Relaxed structures: LiSr2ReO6

In LiSr2ReO6, a fraction x of the Sr atoms was replaced by Ba. Every composition used one cell of 10 atoms with 2 of these sites, and the atoms and the lattice relaxed.

LiBa2ReO6 (Fm-3m), relaxed in PBEsol (VASP):
{"group": "Fm-3m", "cell": {"a": 8.101}, "sites": [["Ba", "8c", 0.25, 0.25, 0.25], ["Li", "4b", 0, 0, 0.5], ["O", "24e", 0, 0, 0.234], ["Re", "4a", 0, 0, 0]]}
